Monoclinic Pb6SeSTe4 from first principles

This crystal was built from Ge3SeTe2 (P3m1) by replacing Ge by Pb, then replacing 50% of the Se by S in an ordered pattern.

How was it computed?
We optimised the atoms and lattice with plane-wave HSE06 in our DFT code, keeping the symmetry. For comparison we relaxed it with r2SCAN (our DFT code).

Computing times, on virtual CPUs of a shared AMD EPYC server
Method | k-points | One run
HSE06 (our DFT code) | 4×4×4 | 2.3 min on 6 CPUs
r2SCAN (our DFT code) | 6×6×6 | 2.4 min on 2 CPUs
r2SCAN+rVV10 (VASP) | 6×6×6 | not given
HISS (our DFT code) | 4×4×4 | 97 s on 6 CPUs
evGW0@r2SCAN (VASP) | 2×2×2 | not given
One run is the wall time to compute the 12-atom cell from scratch, at fixed geometry with those k-points, plus any analysis of its bands, orbitals and charges, which differs between methods. Semilocal runs correct the energies, forces and stresses of HSE06 (our DFT code) and HISS (our DFT code) for a coarse k-mesh, and a single run's time leaves them out.

Spin-orbit coupling is left out of the properties listed below, though the crystal holds Pb and Te. The formation energy's elemental references include the S8 molecule. The HSE06 k-mesh is coarse, which can put its gap about 0.05 eV off.

Where are the atoms?
The crystal is monoclinic (C2/m). Its primitive cell in extended XYZ format, in Å:
12
Lattice="-2.2502 3.8974 0 6.751 3.8977 0.0004 -4.5011 -0.0004 -11.0238" pbc="T T T"
Pb -2.21 3.921 -0.086
Pb 2.205 3.872 -0.113
Pb -2.291 1.275 -7.858
Pb 0.045 5.222 -7.83
Pb 2.276 6.511 -3.956
Pb -0.026 2.583 -3.987
S -4.501 2.598 -9.484
Se 0 2.598 -9.483
Te 2.253 3.899 -5.871
Te -2.253 3.896 -5.934
Te 4.504 5.198 -2.009
Te -0.003 5.195 -2.072

What is known of its stability?
The polar vibrations of monochalcogenides of Ge, Sn or Pb are sensitive to the pseudopotential, the basis and, with a narrow gap or none, the k-mesh. Under one functional, two programs can differ on them by tens of cm⁻¹, and even on whether the cell is stable, so a difference between methods needn't come from the functional. At 0 K, HSE06 finds a vibration that is very soft or unstable, though PBEsol in our DFT code finds no imaginary vibration at the zone centre.

What does the calculation predict?
Property | Method and value
Band gap (eV) | HSE06 gives 1.02, r2SCAN gives 0.93
Formation energy (eV/atom) | HSE06 gives −0.495, r2SCAN gives −0.555
Volume per atom (Å³) | HSE06 gives 32.23, r2SCAN gives 32.44

The self-consistent evGW0@r2SCAN in the program VASP gives a band gap of 0.97 eV. Local-orbital LDA in the program CP2K disagrees on the band gap, giving 0.37 eV. The tight-binding model GFN1-xTB disagrees on the volume per atom, giving 28.05 Å³. LMBJ in the program VASP has no result, as it failed a test of convergence.